Relaxed structures: CuCoAl2

Films of CuCoAl2 with (110) faces were cut to different thicknesses. Each has the bulk's composition, and bare surfaces. The in-plane lattice was held at the bulk's, and all atoms relaxed.

The (110) surface of CuCoAl2 (P4/mmm), 4.0 Å film, relaxed in LDA (GPAW):
8
Lattice="5.9092 0 0 0 3.9819 0 0 0 14.993" pbc="T T F"
Cu 0 0 6.529
Co 2.955 0 6.545
Al 1.575 1.991 6.464
Al 4.335 1.991 6.464
Co 2.955 1.991 8.448
Al 1.575 0 8.529
Al 4.335 0 8.529
Cu 0 1.991 8.464

The (110) surface of CuCoAl2 (P4/mmm), 6.0 Å film, relaxed in LDA (GPAW):
12
Lattice="5.9092 0 0 0 3.9819 0 0 0 16.9859" pbc="T T F"
Al 1.578 1.991 6.411
Al 4.331 1.991 6.411
Cu 0 0 6.532
Co 2.955 0 6.595
Al 1.573 0 8.493
Al 4.336 0 8.493
Cu 0 1.991 8.493
Co 2.955 1.991 8.493
Co 2.955 0 10.391
Cu 0 0 10.454
Al 1.578 1.991 10.575
Al 4.331 1.991 10.575

The (110) surface of CuCoAl2 (P4/mmm), 8.0 Å film, relaxed in LDA (GPAW):
16
Lattice="5.9092 0 0 0 3.9819 0 0 0 18.9789" pbc="T T F"
Al 1.597 1.991 6.388
Al 4.312 1.991 6.388
Cu 0 0 6.528
Co 2.955 0 6.612
Al 1.572 0 8.48
Al 4.337 0 8.48
Cu 0 1.991 8.478
Co 2.955 1.991 8.528
Cu 0 0 10.501
Co 2.955 0 10.451
Al 1.572 1.991 10.499
Al 4.337 1.991 10.499
Co 2.955 1.991 12.367
Cu 0 1.991 12.451
Al 1.597 0 12.591
Al 4.312 0 12.591
